Computed properties of TiRuCoP2 (I-4m2)

This crystal was derived from ScRuCoP2 (I-4m2) by replacing Sc by Ti.

How was it computed?
Structure relaxed by r2SCAN in our DFT code. Relaxed separately: PBEsol (our DFT code).

Computing times, on virtual CPUs of a shared AMD EPYC server
Method | k-points | One run
r2SCAN (our DFT code) | 10×10×10 | 35 s on 1 CPU
PBEsol (our DFT code) | 10×10×10 | 27 s on 1 CPU
MS1 (VASP) | 10×10×10 | not given
r2SCAN+rVV10 (VASP) | 10×10×10 | not given
HSE06 (our DFT code) | 8×8×8 | 48 s on 4 CPUs
HISS+SOC (our DFT code) | 8×8×8 | 1.9 min on 12 CPUs
PBEsol+DMFT (w2dynamics) | 14×14×14 | not given
One run is the wall time to compute the 5-atom cell from scratch, at fixed geometry with those k-points, plus any analysis of its bands, orbitals and charges, which differs between methods. DMFT's k-points and times are for primitive cells, which can have fewer atoms, and one run covers its bands and all the iterations of its loop.

A machine-learned potential finds that this structure, once disturbed, distorts and gains at least 14 meV per atom. The properties listed below are for a state with no moment on Co. The formation energy's elemental references include orthorhombic P. The plasma energy is the unscreened one, from the bands' slopes on the Fermi surface, which was sampled on a fine grid of its own, and not on the k-mesh. It is not the plasmon's energy, which is shifted by transitions between bands. Among metals that have been measured, Drude fits to optical data mostly come within 10% of such values for simple and noble metals. They are up to about 40% lower for transition metals and their compounds, and lower still for strongly correlated ones. The mean over directions is a root mean square. The product ρλ of resistivity and mean free path follows from the Fermi surface alone, which was sampled on a fine grid of its own, and not on the k-mesh. It assumes one mean free path λ for all electrons, and gives neither ρ nor λ by itself. The smaller it is, the less resistivity a thin film's or wire's surfaces add. As a guide to real films it is rough: among metals that have been measured, fits to resistivity against thickness match it for some, and are larger for most, at times tenfold. The mean over directions is a harmonic one, and can be far from the value in any one direction: here the values in the basal plane and along c differ by a factor of up to 1.9.

What does the calculation predict?
Formation energy (eV/atom): r2SCAN gives −0.695, PBEsol gives −0.771
Volume per atom (Å³): r2SCAN gives 12.99, PBEsol gives 12.84
Drude plasma energy (mean over directions), in eV: r2SCAN gives 4.13, PBEsol gives 4.16
Resistivity times mean free path, ρλ (mean over directions), in 10⁻¹⁶ Ω m²: r2SCAN gives 12.5, PBEsol gives 12.1

It has no band gap in r2SCAN, and the states at the Fermi level are mainly Ti d and Co d. It has none in HSE06 or HISS+SOC either. Dynamical mean-field theory (PBEsol+DMFT in w2dynamics; U = 7.3 eV and J = 0.88 eV on Co d; U = 4.7 eV and J = 0.62 eV on Ru d; U = 3.7 eV and J = 0.57 eV on Ti d; a static U of 2 eV on P p) describes the paramagnet at 600 K. Such results depend on U and J, and some true Mott insulators stay metals. The paramagnet is a Fermi liquid. It has a mass enhancement of 1.3 and no large unscreened d moment.

What is known of its stability?
At 0 K, PBEsol finds no imaginary vibration at the zone centre, though the machine-learned potential PET-OMat-S finds it unstable, with imaginary vibration in a supercell of 40 atoms (down to 104i cm⁻¹).

Where are the atoms?
The crystal is tetragonal, I-4m2 (No. 119), with a = 3.717 Å, c = 9.399 Å. Its sites are P 4e (0, 0, 0.385); Ti 2a (0, 0, 0); Co 2c (0, 1/2, 1/4); Ru 2d (1/2, 0, 1/4).